Computed properties of Re2VSn3 (Cmmm)

Re2VSn3 was built from Mn2FeSn3 (Cmmm) by replacing Mn by Re, then replacing Fe by V.

How was it computed?
We optimised the atoms and lattice with plane-wave r2SCAN in our DFT code, keeping the symmetry. For comparison we relaxed it with the hybrid HSE06 (our DFT code) and PBEsol (our DFT code).

Computing times, on virtual CPUs of a shared Intel Xeon server
Method | k-points | One run
r2SCAN (our DFT code) | 8×8×8 | 2.1 min on 1 CPU
PBEsol (our DFT code) | 8×8×8 | 78 s on 1 CPU
r2SCAN-L (VASP) | 8×8×8 | not given
TPSS (VASP) | 8×8×8 | not given
HSE06 (our DFT code) | 7×7×7 | 1.9 min on 6 CPUs
One run is the wall time to compute the 6-atom cell from scratch, at fixed geometry with those k-points, plus any analysis of its bands, orbitals and charges, which differs between methods.

A machine-learned potential finds that this structure, once disturbed, distorts and gains at least 6 meV per atom. r2SCAN: This metal's phonons change too much with the k-mesh or smearing to give. HSE06 tends to make a metal's bands too wide and its moments too large, so a GGA is often nearer to measurement. The density of states is a broadened average over interpolated bands, and can be 20% or more from the value at the Fermi level itself.

Where are the atoms?
Orthorhombic, Cmmm (No. 65), with a = 5.478 Å, b = 9.448 Å, c = 4.642 Å
Re 4e (1/4, 1/4, 0)
V 2a (0, 0, 0)
Sn 2b (0, 1/2, 0), 4j (0, 0.162, 1/2)

What is known of its stability?
At 0 K, r2SCAN finds it unstable, with imaginary vibration at the zone centre (down to 50i cm⁻¹). In r2SCAN it is unstable against its elements.

What does the calculation predict?
Property | Method and value
Formation energy (eV/atom) | r2SCAN gives 0.186, HSE06 gives 0.146, PBEsol gives 0.173
Volume per atom (Å³) | r2SCAN gives 20.02, HSE06 gives 19.81, PBEsol gives 19.72
Bulk modulus (GPa) | PBEsol gives 161
Density of states at E_F (states/eV per atom) | r2SCAN gives 0.67, HSE06 gives 0.51, PBEsol gives 0.76
Shear modulus (GPa) | PBEsol gives 71
Debye temperature from elasticity (K) | PBEsol gives 315

It has no band gap in r2SCAN, and the states at the Fermi level are mainly Re d and V d. It has none in HSE06 either. The machine-learned potential SevenNet-0 disagrees on the shear modulus, giving 21 GPa.